Relaxed structures: Pt2B

Films of Pt2B with (010) faces were cut to different thicknesses. Each has the bulk's composition, and bare surfaces. The in-plane lattice was held at the bulk's, and all atoms relaxed.

The (010) surface of Pt2B (Fddd), 4.3 Å film, relaxed in r2SCAN:
12
Lattice="6.3303 -0.0189 0 -2.8019 5.6765 0 0 0 15.6169" pbc="T T F"
Pt 2.774 1.934 6.538
Pt 0.754 3.723 6.538
Pt 5.095 0.543 6.901
B 0.732 1.576 6.877
B 2.797 4.081 6.877
Pt -1.567 5.114 6.901
B 4.198 1.243 8.74
Pt -0.166 2.276 8.716
Pt 3.694 3.381 8.716
B -0.669 4.415 8.74
Pt 2.155 0.885 9.078
Pt 1.373 4.773 9.078

The (010) surface of Pt2B (Fddd), 4.3 Å film, relaxed in PBEsol:
12
Lattice="6.3335 0.0009 0 -2.7855 5.688 0 0 0 15.6169" pbc="T T F"
Pt 2.791 1.959 6.58
Pt 0.757 3.729 6.58
Pt 5.106 0.564 6.9
B 0.752 1.569 6.908
B 2.796 4.12 6.908
Pt -1.558 5.125 6.9
B 4.189 1.276 8.709
Pt -0.166 2.281 8.717
Pt 3.714 3.408 8.717
B -0.641 4.413 8.709
Pt 2.15 0.885 9.037
Pt 1.398 4.804 9.037

The (010) surface of Pt2B (Fddd), 6.4 Å film, relaxed in r2SCAN:
18
Lattice="6.3303 -0.0189 0 -2.8019 5.6765 0 0 0 17.7649" pbc="T T F"
Pt 2.731 1.868 6.54
Pt 0.797 3.79 6.54
B 0.696 1.577 6.783
B 2.832 4.081 6.783
Pt 5.089 0.534 6.927
Pt -1.56 5.124 6.927
Pt -0.123 2.359 8.62
Pt 3.651 3.298 8.62
B 4.396 1.187 8.882
B -0.868 4.47 8.882
Pt 2.173 0.928 9.145
Pt 1.356 4.73 9.145
Pt 5.287 0.853 10.838
Pt -1.759 4.805 10.838
B 1.11 1.319 10.982
B 2.419 4.339 10.982
Pt 3.053 2.383 11.225
Pt 0.476 3.274 11.225

The (010) surface of Pt2B (Fddd), 6.4 Å film, relaxed in PBEsol:
18
Lattice="6.3335 0.0009 0 -2.7855 5.688 0 0 0 17.7649" pbc="T T F"
Pt 2.741 1.886 6.599
Pt 0.807 3.802 6.599
B 0.707 1.573 6.816
B 2.841 4.116 6.816
Pt 5.092 0.55 6.949
Pt -1.544 5.139 6.949
Pt -0.125 2.351 8.636
Pt 3.673 3.338 8.636
B 4.36 1.232 8.882
B -0.812 4.457 8.882
Pt 2.166 0.922 9.129
Pt 1.382 4.767 9.129
Pt 5.294 0.874 10.815
Pt -1.746 4.815 10.815
B 1.102 1.326 10.949
B 2.446 4.362 10.949
Pt 3.06 2.397 11.166
Pt 0.488 3.291 11.166

The (010) surface of Pt2B (Fddd), 8.6 Å film, relaxed in r2SCAN:
24
Lattice="6.3303 -0.0189 0 -2.8019 5.6765 0 0 0 19.9129" pbc="T T F"
Pt 2.756 1.883 6.537
Pt 0.772 3.774 6.537
B 0.711 1.576 6.75
B 2.818 4.081 6.75
Pt 5.085 0.52 6.895
Pt -1.557 5.137 6.895
Pt -0.111 2.355 8.612
Pt 3.639 3.303 8.612
B 4.366 1.197 8.801
B -0.837 4.46 8.801
Pt 2.176 0.943 9.164
Pt 1.352 4.714 9.164
Pt 5.341 0.934 10.749
Pt -1.813 4.724 10.749
B 1.2 1.207 11.112
B 2.328 4.451 11.112
Pt 3.054 2.345 11.301
Pt 0.474 3.312 11.301
Pt 1.92 0.53 13.017
Pt 1.608 5.128 13.017
B 3.876 1.567 13.163
B -0.347 4.091 13.163
Pt -0.409 1.893 13.376
Pt 3.938 3.765 13.376

The (010) surface of Pt2B (Fddd), 8.6 Å film, relaxed in PBEsol:
24
Lattice="6.3335 0.0009 0 -2.7855 5.688 0 0 0 19.9129" pbc="T T F"
Pt 2.764 1.901 6.61
Pt 0.784 3.788 6.61
B 0.719 1.576 6.812
B 2.829 4.112 6.812
Pt 5.094 0.537 6.935
Pt -1.546 5.152 6.935
Pt -0.114 2.355 8.655
Pt 3.662 3.334 8.655
B 4.339 1.231 8.815
B -0.791 4.458 8.815
Pt 2.165 0.938 9.161
Pt 1.383 4.751 9.161
Pt 5.332 0.938 10.752
Pt -1.784 4.751 10.752
B 1.172 1.231 11.098
B 2.376 4.458 11.098
Pt 3.053 2.355 11.258
Pt 0.495 3.334 11.258
Pt 1.927 0.537 12.978
Pt 1.621 5.152 12.978
B 3.885 1.577 13.101
B -0.337 4.112 13.101
Pt -0.403 1.901 13.303
Pt 3.951 3.788 13.303

The (010) surface of Pt2B (Fddd), 10.7 Å film, relaxed in r2SCAN:
30
Lattice="6.3303 -0.0189 0 -2.8019 5.6765 0 0 0 22.0609" pbc="T T F"
Pt 2.754 1.888 6.518
Pt 0.774 3.77 6.518
B 0.708 1.574 6.729
B 2.82 4.083 6.729
Pt 5.089 0.521 6.861
Pt -1.561 5.136 6.861
Pt -0.115 2.352 8.593
Pt 3.643 3.306 8.593
B 4.371 1.196 8.764
B -0.842 4.461 8.764
Pt 2.181 0.942 9.143
Pt 1.347 4.716 9.143
Pt 5.341 0.949 10.742
Pt -1.812 4.709 10.742
B 1.198 1.217 11.03
B 2.33 4.44 11.03
Pt 3.068 2.366 11.319
Pt 0.46 3.292 11.319
Pt 1.878 0.456 12.917
Pt 1.65 5.202 12.917
B 3.718 1.603 13.297
B -0.189 4.054 13.297
Pt -0.398 1.897 13.468
Pt 3.927 3.76 13.468
Pt 2.795 1.952 15.2
Pt 0.733 3.706 15.2
B 0.662 1.5 15.332
B 2.867 4.157 15.332
Pt 5.05 0.456 15.543
Pt -1.521 5.202 15.543

The (010) surface of Pt2B (Fddd), 10.7 Å film, relaxed in PBEsol:
30
Lattice="6.3335 0.0009 0 -2.7855 5.688 0 0 0 22.0609" pbc="T T F"
Pt 2.765 1.909 6.612
Pt 0.783 3.78 6.612
B 0.719 1.574 6.811
B 2.829 4.115 6.811
Pt 5.097 0.538 6.921
Pt -1.549 5.151 6.921
Pt -0.118 2.349 8.659
Pt 3.666 3.34 8.659
B 4.344 1.232 8.8
B -0.796 4.457 8.8
Pt 2.171 0.933 9.156
Pt 1.377 4.756 9.156
Pt 5.336 0.953 10.774
Pt -1.788 4.736 10.774
B 1.172 1.245 11.03
B 2.376 4.444 11.03
Pt 3.068 2.368 11.287
Pt 0.48 3.321 11.287
Pt 1.891 0.485 12.905
Pt 1.657 5.204 12.905
B 3.755 1.6 13.261
B -0.207 4.089 13.261
Pt -0.388 1.917 13.402
Pt 3.936 3.772 13.402
Pt 2.801 1.97 15.14
Pt 0.747 3.719 15.14
B 0.677 1.506 15.25
B 2.871 4.182 15.25
Pt 5.057 0.479 15.448
Pt -1.509 5.21 15.448
